Computed properties of Ag2PdPbO4 (I-4m2)

This crystal was built from Ag2PdSnO4 (I-4m2; itself made from LiNiO2 by substitution) by replacing Sn by Pb.

Quantum ESPRESSO relaxed the cell in PBEsol, with GBRV 1.5 ultrasoft PBEsol pseudopotentials, cutoffs of 60 Ry for the orbitals and 480 Ry for the density, and Gaussian smearing of 0.1 eV. A copy was also relaxed with the machine-learned potential SevenNet-l3i5.

Computing times, on virtual CPUs of a shared server
Method | k-points | One run
PBEsol (Quantum ESPRESSO) | 11×11×11 | 2.8 min on 16 CPUs
r2SCAN (VASP) | 11×11×11 | not given
SevenNet-l3i5 | n/a | under 1 s on 1 CPU
One run is the wall time to compute the 8-atom cell from scratch, at fixed geometry with those k-points, plus any analysis of its bands, orbitals and charges, which differs between methods.

A machine-learned potential finds that this structure, once disturbed, distorts and gains at least 60 meV per atom. Relaxed with PBEsol (VASP) in place of PBEsol (Quantum ESPRESSO), this cell has proportions that differ by 2%, so its geometry is uncertain. The density of states is a broadened average over interpolated bands, and can be 20% or more from the value at the Fermi level itself.

The crystal is tetragonal (I-4m2). Its primitive cell in JSON:
{"lattice_angstrom": [[-2.2667, 2.2667, 5.1979], [2.2667, -2.2667, 5.1979], [2.2667, 2.2667, -5.1979]], "species": ["O", "O", "O", "O", "Pd", "Ag", "Ag", "Pb"], "fractional": [[0.7611, 0.7611, 0.0], [0.2389, 0.2389, 0.0], [0.5581, 0.0581, 0.5], [0.9419, 0.4419, 0.5], [0.75, 0.25, 0.5], [0.25, 0.75, 0.5], [0.5, 0.5, 0.0], [0.0, 0.0, 0.0]]}

Formation energy (eV/atom): PBEsol gives −0.363, SevenNet-l3i5 gives −0.319
Volume per atom (Å³): PBEsol gives 13.35, SevenNet-l3i5 gives 14.31
Density of states at E_F (states/eV per atom): PBEsol gives 0.44

It has no band gap in PBEsol, and the states at the Fermi level are mainly O p and Pd d.

At 0 K, SevenNet-l3i5 finds it unstable, with imaginary vibration at the zone centre (down to 205i cm⁻¹).